Relaxed structures: YSc2InN4

In YSc2InN4, every Y atom was replaced by La or Lu. Each began in the structure of YSc2InN4, and the atoms and the lattice relaxed within its symmetry.

YSc2InN4 (I4/mmm), relaxed in r2SCAN (VASP):
{"group": "I4/mmm", "cell": {"a": 4.673, "c": 9.267}, "sites": [["In", "2b", 0, 0, 0.5], ["N", "4c", 0, 0.5, 0], ["N", "4e", 0, 0, 0.251], ["Sc", "4d", 0, 0.5, 0.25], ["Y", "2a", 0, 0, 0]]}

LaSc2InN4 (I4/mmm), unstable to distortion according to a learned potential, relaxed in PBEsol (VASP):
{"group": "I4/mmm", "cell": {"a": 4.821, "c": 9.293}, "sites": [["In", "2b", 0, 0, 0.5], ["La", "2a", 0, 0, 0], ["N", "4c", 0, 0.5, 0], ["N", "4e", 0, 0, 0.2598], ["Sc", "4d", 0, 0.5, 0.25]]}

LuSc2InN4 (I4/mmm), relaxed in PBEsol (VASP):
{"group": "I4/mmm", "cell": {"a": 4.593, "c": 9.166}, "sites": [["In", "2b", 0, 0, 0.5], ["Lu", "2a", 0, 0, 0], ["N", "4c", 0, 0.5, 0], ["N", "4e", 0, 0, 0.2465], ["Sc", "4d", 0, 0.5, 0.25]]}

LaSc2InN4 (I4/mmm), held on the lattice of YSc2InN4, relaxed in r2SCAN (VASP):
{"group": "I4/mmm", "cell": {"a": 4.674, "c": 9.267}, "sites": [["In", "2b", 0, 0, 0.5], ["La", "2a", 0, 0, 0], ["N", "4c", 0, 0.5, 0], ["N", "4e", 0, 0, 0.2606], ["Sc", "4d", 0, 0.5, 0.25]]}

LaSc2InN4 (I4/mmm), held on the lattice of YSc2InN4, relaxed in PBEsol (VASP):
{"group": "I4/mmm", "cell": {"a": 4.641, "c": 9.213}, "sites": [["In", "2b", 0, 0, 0.5], ["La", "2a", 0, 0, 0], ["N", "4c", 0, 0.5, 0], ["N", "4e", 0, 0, 0.2595], ["Sc", "4d", 0, 0.5, 0.25]]}
